Computed properties of Sc2TiInO (P4/mmm)

Sc2TiInO was built from Sc2TiAlO (P4/mmm) by replacing Al by In.

Structure relaxed by r2SCAN in our DFT code. Relaxed separately: the hybrid HSE06 (our DFT code) and PBEsol (our DFT code).

Computing times, on virtual CPUs of a shared AMD EPYC server
Method | k-points | One run
r2SCAN (our DFT code) | 9×9×10 | 52 s on 1 CPU
r2SCAN (VASP) | 9×9×10 | not given
PBEsol (our DFT code) | 9×9×10 | 37 s on 1 CPU
r2SCAN+D3(BJ) (our DFT code) | 9×9×10 | 87 s on 2 CPUs
TM (VASP) | 9×9×10 | not given
HSE06 (our DFT code) | 7×7×8 | 67 s on 6 CPUs
PBEsol+DMFT (w2dynamics) | 12×10×10 | not given
One run is the wall time to compute the 5-atom cell from scratch, at fixed geometry with those k-points, plus any analysis of its bands, orbitals and charges, which differs between methods. DMFT's k-points and times are for primitive cells, which can have fewer atoms, and one run covers its bands and all the iterations of its loop.

r2SCAN tends to overstate a metal's moments. HSE06 tends to make a metal's bands too wide and its moments too large, so a GGA is often nearer to measurement. Bulk Sc2TiInO was computed with parallel spins. At its relaxed geometry under PBEsol, one antiparallel start ends within 15 meV per magnetic atom, so the true order is left open. That test may not hold for r2SCAN, which finds much larger moments.

data_Sc2TiInO
_symmetry_space_group_name_H-M 'P4/mmm'
_symmetry_Int_Tables_number 123
_cell_length_a 4.517
_cell_length_b 4.517
_cell_length_c 4.096
_cell_angle_alpha 90
_cell_angle_beta 90
_cell_angle_gamma 90
loop_
_atom_site_label
_atom_site_fract_x
_atom_site_fract_y
_atom_site_fract_z
O1 0 0 0.5
In1 0.5 0.5 0
Sc1 0 0.5 0.5
Ti1 0 0 0

Property | Method and value
Formation energy (eV/atom) | r2SCAN gives −1.494, HSE06 gives −1.419, PBEsol gives −1.446
Spin moment per atom (μB) | r2SCAN gives 0.28, HSE06 gives 0.34, PBEsol gives 0.05
Volume per atom (Å³) | r2SCAN gives 16.71, HSE06 gives 16.75, PBEsol gives 16.08
Bulk modulus (GPa) | HSE06 gives 106, PBEsol gives 119

It has no band gap in r2SCAN, and the states at the Fermi level are mainly Sc d and Ti d. It has none in HSE06 either. OFR2 in the program VASP has no result, as it failed a test of convergence. Dynamical mean-field theory (PBEsol+DMFT in w2dynamics; U = 4.6 eV and J = 0.57 eV on Ti d; a static U of 8 eV on O p) describes the paramagnet at 600 K. Such results depend on U and J, and some true Mott insulators stay metals. The paramagnet is a Fermi liquid. It has a mass enhancement of 1.4 and no large unscreened d moment.

At 0 K, PBEsol finds no imaginary vibration at the zone centre, though the machine-learned potential SevenNet-0 finds it unstable, with imaginary vibration in a supercell of 40 atoms (down to 54i cm⁻¹).